Relaxed structures: Ta2NbN3

A uniaxial stress strained Ta2NbN3 along [1-100]. Positive strain is tensile. The atoms and the rest of the lattice relaxed, so that the only stress is the imposed one.

Ta2NbN3 (P-6m2), -1.6% uniaxial strain along [1-100], relaxed in PBE (VASP):
{"group": "Amm2", "cell": {"a": 8.701, "b": 2.969, "c": 5.036}, "sites": [["N", "2a", 0, 0, 0.6664], ["N", "4c", 0.3327, 0, 0.6663], ["Nb", "2b", 0.5, 0, 0.0004], ["Ta", "4c", 0.167, 0, 0.0003]]}

Ta2NbN3 (P-6m2), -0.8% uniaxial strain along [1-100], relaxed in PBE (VASP):
{"group": "Amm2", "cell": {"a": 8.693, "b": 2.962, "c": 5.076}, "sites": [["N", "2a", 0, 0, 0.6665], ["N", "4c", 0.3327, 0, 0.6665], ["Nb", "2b", 0.5, 0, 0.0002], ["Ta", "4c", 0.167, 0, 0.0001]]}

Ta2NbN3 (P-6m2), +0.8% uniaxial strain along [1-100], relaxed in PBE (VASP):
{"group": "Amm2", "cell": {"a": 8.675, "b": 2.947, "c": 5.158}, "sites": [["N", "2a", 0, 0, 0.3332], ["N", "4c", 0.3326, 0, 0.3332], ["Nb", "2b", 0.5, 0, 0.0002], ["Ta", "4c", 0.167, 0, 0.0001]]}

Ta2NbN3 (P-6m2), +1.6% uniaxial strain along [1-100], relaxed in PBE (VASP):
{"group": "Amm2", "cell": {"a": 8.667, "b": 2.941, "c": 5.199}, "sites": [["N", "2a", 0, 0, 0.3331], ["N", "4c", 0.3326, 0, 0.3331], ["Nb", "2b", 0.5, 0, 0.0003], ["Ta", "4c", 0.167, 0, 0.0002]]}

Ta2NbN3 (P-6m2), +1.6% uniaxial strain along [1-100], other dimensions held, relaxed in PBE (VASP):
{"group": "Amm2", "cell": {"a": 8.684, "b": 2.955, "c": 5.199}, "sites": [["N", "2a", 0, 0, 0.3332], ["N", "4c", 0.3325, 0, 0.3332], ["Nb", "2b", 0.5, 0, 0.0002], ["Ta", "4c", 0.167, 0, 0.0001]]}
